Computed properties of FeNiCdPb (P4mm)

FeNiCdPb was built from FeNiHgPb (P4mm; itself made from NiAl by substitution) by replacing Hg by Cd.

Method
The geometry is from PBEsol (VASP, 450 eV cutoff) under symmetry constraints. Values from the machine-learned potential PET-OMat-S follow a separate relaxation.

Computing times, on virtual CPUs of a shared Intel Xeon server
Method | k-points | One run
PBEsol (VASP) | 12×12×6 | 2.6 min on 1 CPU
PET-OMat-S | n/a | 1.2 s on 1 CPU
One run is the wall time to compute the 4-atom cell from scratch, at fixed geometry with those k-points, plus any analysis of its bands, orbitals and charges, which differs between methods.

A machine-learned potential finds that this structure, once disturbed, distorts and gains at least 129 meV per atom. The Fermi velocity is from interpolated bands, which at times puts it 10 to 20% too low. The density of states is a broadened average over interpolated bands, and can be 20% or more from the value at the Fermi level itself. Bulk FeNiCdPb was computed with parallel spins. At its relaxed geometry under PBEsol, the lower of two antiparallel starts ends within 15 meV per magnetic atom, so the true order is left open.

Structure
The crystal is tetragonal (P4mm). Its primitive cell in fractional coordinates:
a, b, c = 3.173, 3.173, 6.485 Å; α, β, γ = 90°, 90°, 90°
Fe 0 0 0.5133
Ni 0 0 0.9904
Cd 0.5 0.5 0.7578
Pb 0.5 0.5 0.2385

Properties
Property | Method and value
Formation energy (eV/atom) | PBEsol gives 0.383, PET-OMat-S gives 0.397
Spin moment per atom (μB) | PBEsol gives 0.65
Volume per atom (Å³) | PBEsol gives 16.33, PET-OMat-S gives 17.39
Bulk modulus (GPa) | PET-OMat-S gives 75
Density of states at E_F (states/eV per atom) | PBEsol gives 0.90
Mean Fermi velocity (10⁵ m/s) | PBEsol gives 2.7

It has no band gap in PBEsol, and the states at the Fermi level are mainly Fe d and Ni d.

Stability
At 0 K, PET-OMat-S finds it unstable, with imaginary vibration in a supercell of 16 atoms (down to 70i cm⁻¹). In PBEsol it is unstable against its elements.